Relaxed structures: AuCuSn2

Films of AuCuSn2 with (10-10) faces were cut to different thicknesses. Each has the bulk's composition, and bare surfaces. The in-plane lattice was held at the bulk's, and all atoms relaxed.

The (10-10) surface of AuCuSn2 (P-3m1), 3.7 Å film, relaxed in PBE (VASP):
4
Lattice="4.316 0 0 0 5.3243 0 0 0 15.4894" pbc="T T F"
Sn 0 1.433 6.788
Au 2.158 0 7.745
Cu 2.158 2.662 7.745
Sn 0 3.892 8.701

The (10-10) surface of AuCuSn2 (P-3m1), 7.5 Å film, relaxed in PBE (VASP):
8
Lattice="4.316 0 0 0 5.3243 0 0 0 19.2236" pbc="T T F"
Sn 0 1.417 6.766
Cu 2.158 2.622 7.839
Au 2.158 5.289 7.766
Sn 0 3.884 8.853
Sn 2.158 1.44 10.371
Cu 0 2.702 11.384
Au 0 0.036 11.458
Sn 2.158 3.907 12.457

The (10-10) surface of AuCuSn2 (P-3m1), 11.2 Å film, relaxed in PBE (VASP):
12
Lattice="4.316 0 0 0 5.3243 0 0 0 22.9577" pbc="T T F"
Sn 0 1.426 6.697
Cu 2.158 2.641 7.818
Au 2.158 5.302 7.816
Sn 0 3.848 8.903
Sn 2.158 1.439 10.303
Au 0 0 11.479
Cu 0 2.662 11.479
Sn 2.158 3.885 12.655
Sn 0 1.476 14.055
Au 2.158 0.022 15.141
Cu 2.158 2.683 15.139
Sn 0 3.899 16.261

The (10-10) surface of AuCuSn2 (P-3m1), 14.9 Å film, relaxed in PBE (VASP):
16
Lattice="4.316 0 0 0 5.3243 0 0 0 26.6918" pbc="T T F"
Sn 0 1.423 6.693
Cu 2.158 2.642 7.839
Au 2.158 5.3 7.813
Sn 0 3.86 8.912
Sn 2.158 1.443 10.301
Cu 0 2.674 11.486
Au 0 5.309 11.475
Sn 2.158 3.883 12.731
Sn 0 1.441 13.961
Au 2.158 0.016 15.217
Cu 2.158 2.65 15.206
Sn 0 3.881 16.391
Sn 2.158 1.464 17.78
Au 0 0.025 18.879
Cu 0 2.683 18.853
Sn 2.158 3.902 19.998
